Relaxed structures: Li3AuS2

Films of Li3AuS2 with (010) faces were cut to different thicknesses. Each has the bulk's composition, and bare surfaces. The in-plane lattice was held at the bulk's, and all atoms relaxed.

Li3AuS2 (Ibam), relaxed in PBEsol (GPAW):
{"group": "Ibam", "cell": {"a": 5.747, "b": 11.235, "c": 6.285}, "sites": [["Au", "4c", 0, 0, 0], ["Li", "4b", 0, 0.5, 0.25], ["Li", "8g", 0, 0.2249, 0.25], ["S", "8j", 0.2042, 0.3584, 0.5]]}

The (010) surface of Li3AuS2 (Ibam), 5.6 Å film, relaxed in PBEsol (GPAW):
12
Lattice="6.2851 0 0 0 5.7468 0 0 0 18.0532" pbc="T T F"
Li 1.571 2.873 6.824
Li 4.714 2.873 6.824
S 0 1.231 7.353
S 3.143 4.515 7.353
Li 1.571 0 9.027
Li 4.714 0 9.027
Au 0 2.873 9.027
Au 3.143 2.873 9.027
S 3.143 1.231 10.7
S 0 4.515 10.7
Li 1.571 2.873 11.229
Li 4.714 2.873 11.229

The (010) surface of Li3AuS2 (Ibam), 11.2 Å film, relaxed in PBEsol (GPAW):
24
Lattice="6.2851 0 0 0 5.7468 0 0 0 23.6706" pbc="T T F"
Li 1.571 2.873 6.866
Li 4.714 2.873 6.866
S 0 1.233 7.357
S 3.143 4.514 7.357
Li 1.571 0 8.917
Li 4.714 0 8.917
Au 0 2.839 9.066
Au 3.143 2.908 9.066
S 3.143 1.163 10.605
S 0 4.584 10.605
Li 1.571 2.873 11.583
Li 4.714 2.873 11.583
Li 1.571 0 12.087
Li 4.714 0 12.087
S 0 1.711 13.066
S 3.143 4.036 13.066
Au 3.143 0.035 14.605
Au 0 5.712 14.605
Li 1.571 2.873 14.754
Li 4.714 2.873 14.754
S 3.143 1.641 16.314
S 0 4.106 16.314
Li 1.571 0 16.805
Li 4.714 0 16.805

The (010) surface of Li3AuS2 (Ibam), 16.9 Å film, relaxed in PBEsol (GPAW):
36
Lattice="6.2851 0 0 0 5.7468 0 0 0 29.2881" pbc="T T F"
Li 1.571 2.873 6.862
Li 4.714 2.873 6.862
S 0 1.233 7.355
S 3.143 4.514 7.355
Li 1.571 0 8.916
Li 4.714 0 8.916
Au 0 2.84 9.063
Au 3.143 2.907 9.063
S 3.143 1.162 10.603
S 0 4.585 10.603
Li 1.571 2.873 11.566
Li 4.714 2.873 11.566
Li 1.571 0 12.101
Li 4.714 0 12.101
S 0 1.699 13.053
S 3.143 4.048 13.053
Au 0 0 14.644
Au 3.143 0 14.644
Li 1.571 2.873 14.644
Li 4.714 2.873 14.644
S 3.143 1.699 16.235
S 0 4.048 16.235
Li 1.571 0 17.187
Li 4.714 0 17.187
Li 1.571 2.873 17.722
Li 4.714 2.873 17.722
S 0 1.162 18.685
S 3.143 4.585 18.685
Au 3.143 2.84 20.225
Au 0 2.907 20.225
Li 1.571 0 20.372
Li 4.714 0 20.372
S 3.143 1.233 21.934
S 0 4.514 21.934
Li 1.571 2.873 22.426
Li 4.714 2.873 22.426
